Computed properties of Al6P4SbAs (Cm)

Al6P4SbAs was derived from Ga3P2As (Imm2; itself made from GaP by substitution) by replacing Ga by Al, then replacing 50% of the As by Sb in an ordered pattern.

Method
Structure relaxed by PBEsol in the program VASP. Also run on that structure: the hybrid HSE06@PBE (GPAW). Relaxed separately: the machine-learned potential PET-MAD-S 1.6+D3(BJ).

Computing times, on virtual CPUs of a shared server
Method | k-points | One run
PBEsol (VASP) | 4×5×5 | not given
LAK (VASP) | 4×5×5 | not given
HSE06@PBE (GPAW) | 3×3×3 | 3.3 min on 2 CPUs
PET-MAD-S 1.6+D3(BJ) | n/a | under 1 s on 1 CPU
One run is the wall time to compute the 12-atom cell from scratch, at fixed geometry with those k-points, plus any analysis of its bands, orbitals and charges, which differs between methods.

The HSE06@PBE k-mesh misses a band edge, which was reached by a step of 0.29 eV along the PBEsol bands. The formation energy's elemental references include orthorhombic P.

Structure
The crystal is monoclinic (Cm). Its primitive cell in fractional coordinates:
a, b, c = 6.876, 6.876, 6.878 Å; α, β, γ = 60.01°, 99.57°, 109.43°
P 0.375 0.7958 0.6595
P 0.8738 0.292 0.6667
P 0.375 0.4553 0.3405
P 0.8738 0.9587 0.3333
Al 0.0003 0.0241 0
Al 0.4758 0.5009 0
Al 0.5038 0.1678 0.6589
Al 0.008 0.6717 0.6375
Al 0.008 0.3092 0.3625
Al 0.5038 0.8266 0.3411
Sb 0.8767 0.6238 0
As 0.3764 0.1242 0

Stability
At 0 K, PET-MAD-S 1.6+D3(BJ) finds no imaginary vibration at the zone centre. Its PBEsol energy of mixing from Al3P2As and Al3P2Sb in the Imm2 structure is +5 meV/atom.

Properties
Property | PBEsol | HSE06@PBE | PET-MAD-S 1.6+D3(BJ)
Band gap (eV) | 0.99 | 1.75 | n/a
Formation energy (eV/atom) | −0.448 | n/a | −0.578
Volume per atom (Å³) | 22.13 | n/a | 21.92
Bulk modulus (GPa) | n/a | n/a | 73

In PBEsol the gap is direct in this ordered cell; the valence edge is mainly Sb p and As p; the conduction edge is mainly Al p and P s.